Relaxed structures: Cd2Zn2S3Se

In Cd2Zn2S3Se, every Cd atom was replaced by Mg or Hg. Each began in the structure of Cd2Zn2S3Se, and the atoms and the lattice relaxed within its symmetry.

Cd2Zn2S3Se (P3m1), relaxed in r2SCAN (our DFT code):
{"group": "P3m1", "cell": {"a": 4.003, "c": 13.354}, "sites": [["Cd", "1a", 0, 0, 0.7365], ["Cd", "1c", "2/3", "1/3", 0.0209], ["S", "1a", 0, 0, 0.4375], ["S", "1c", "2/3", "1/3", 0.2101], ["S", "1c", "2/3", "1/3", 0.6636], ["Se", "1a", 0, 0, 0.9333], ["Zn", "1a", 0, 0, 0.2627], ["Zn", "1c", "2/3", "1/3", 0.4893]]}

Cd2Zn2S3Se (P3m1), relaxed in LDA (SIESTA):
{"group": "P3m1", "cell": {"a": 3.918, "c": 13.084}, "sites": [["Cd", "1a", 0, 0, 0.7363], ["Cd", "1c", "2/3", "1/3", 0.0225], ["S", "1a", 0, 0, 0.4375], ["S", "1c", "2/3", "1/3", 0.211], ["S", "1c", "2/3", "1/3", 0.6634], ["Se", "1a", 0, 0, 0.9334], ["Zn", "1a", 0, 0, 0.2615], ["Zn", "1c", "2/3", "1/3", 0.4884]]}

Mg2Zn2S3Se (P3m1), relaxed in r2SCAN (our DFT code):
{"group": "P3m1", "cell": {"a": 3.948, "c": 12.991}, "sites": [["Mg", "1a", 0, 0, 0.7372], ["Mg", "1c", "2/3", "1/3", 0.0137], ["S", "1a", 0, 0, 0.4389], ["S", "1c", "2/3", "1/3", 0.2028], ["S", "1c", "2/3", "1/3", 0.6738], ["Se", "1a", 0, 0, 0.9349], ["Zn", "1a", 0, 0, 0.2588], ["Zn", "1c", "2/3", "1/3", 0.494]]}

Mg2Zn2S3Se (P3m1), relaxed in LDA (SIESTA):
{"group": "P3m1", "cell": {"a": 3.89, "c": 12.874}, "sites": [["Mg", "1a", 0, 0, 0.7368], ["Mg", "1c", "2/3", "1/3", 0.0167], ["S", "1a", 0, 0, 0.4383], ["S", "1c", "2/3", "1/3", 0.2063], ["S", "1c", "2/3", "1/3", 0.6702], ["Se", "1a", 0, 0, 0.9348], ["Zn", "1a", 0, 0, 0.2593], ["Zn", "1c", "2/3", "1/3", 0.4916]]}

Hg2Zn2S3Se (P3m1), relaxed in r2SCAN (our DFT code):
{"group": "P3m1", "cell": {"a": 4.006, "c": 13.472}, "sites": [["Hg", "1a", 0, 0, 0.7378], ["Hg", "1c", "2/3", "1/3", 0.0249], ["S", "1a", 0, 0, 0.4363], ["S", "1c", "2/3", "1/3", 0.2115], ["S", "1c", "2/3", "1/3", 0.6602], ["Se", "1a", 0, 0, 0.9322], ["Zn", "1a", 0, 0, 0.2633], ["Zn", "1c", "2/3", "1/3", 0.488]]}

Hg2Zn2S3Se (P3m1), relaxed in PBEsol (our DFT code):
{"group": "P3m1", "cell": {"a": 3.98, "c": 13.361}, "sites": [["Hg", "1a", 0, 0, 0.7372], ["Hg", "1c", "2/3", "1/3", 0.0248], ["S", "1a", 0, 0, 0.4367], ["S", "1c", "2/3", "1/3", 0.2114], ["S", "1c", "2/3", "1/3", 0.6609], ["Se", "1a", 0, 0, 0.9322], ["Zn", "1a", 0, 0, 0.2629], ["Zn", "1c", "2/3", "1/3", 0.4878]]}

Hg2Zn2S3Se (P3m1), relaxed in LDA (SIESTA):
{"group": "P3m1", "cell": {"a": 3.933, "c": 13.123}, "sites": [["Hg", "1a", 0, 0, 0.7356], ["Hg", "1c", "2/3", "1/3", 0.0246], ["S", "1a", 0, 0, 0.4376], ["S", "1c", "2/3", "1/3", 0.2118], ["S", "1c", "2/3", "1/3", 0.6619], ["Se", "1a", 0, 0, 0.9322], ["Zn", "1a", 0, 0, 0.2629], ["Zn", "1c", "2/3", "1/3", 0.4875]]}

Mg2Zn2S3Se (P3m1), held on the lattice of Cd2Zn2S3Se, relaxed in r2SCAN (our DFT code):
{"group": "P3m1", "cell": {"a": 4.003, "c": 13.355}, "sites": [["Mg", "1a", 0, 0, 0.7372], ["Mg", "1c", "2/3", "1/3", 0.0139], ["S", "1a", 0, 0, 0.4383], ["S", "1c", "2/3", "1/3", 0.2024], ["S", "1c", "2/3", "1/3", 0.6728], ["Se", "1a", 0, 0, 0.9348], ["Zn", "1a", 0, 0, 0.2599], ["Zn", "1c", "2/3", "1/3", 0.4946]]}

Mg2Zn2S3Se (P3m1), held on the lattice of Cd2Zn2S3Se, relaxed in PBEsol (our DFT code):
{"group": "P3m1", "cell": {"a": 3.972, "c": 13.249}, "sites": [["Mg", "1a", 0, 0, 0.7367], ["Mg", "1c", "2/3", "1/3", 0.0151], ["S", "1a", 0, 0, 0.4384], ["S", "1c", "2/3", "1/3", 0.204], ["S", "1c", "2/3", "1/3", 0.6714], ["Se", "1a", 0, 0, 0.9343], ["Zn", "1a", 0, 0, 0.2603], ["Zn", "1c", "2/3", "1/3", 0.4938]]}

Mg2Zn2S3Se (P3m1), held on the lattice of Cd2Zn2S3Se, relaxed in LDA (SIESTA):
{"group": "P3m1", "cell": {"a": 3.918, "c": 13.085}, "sites": [["Mg", "1a", 0, 0, 0.7369], ["Mg", "1c", "2/3", "1/3", 0.0169], ["S", "1a", 0, 0, 0.4379], ["S", "1c", "2/3", "1/3", 0.2063], ["S", "1c", "2/3", "1/3", 0.6692], ["Se", "1a", 0, 0, 0.9348], ["Zn", "1a", 0, 0, 0.2602], ["Zn", "1c", "2/3", "1/3", 0.4918]]}
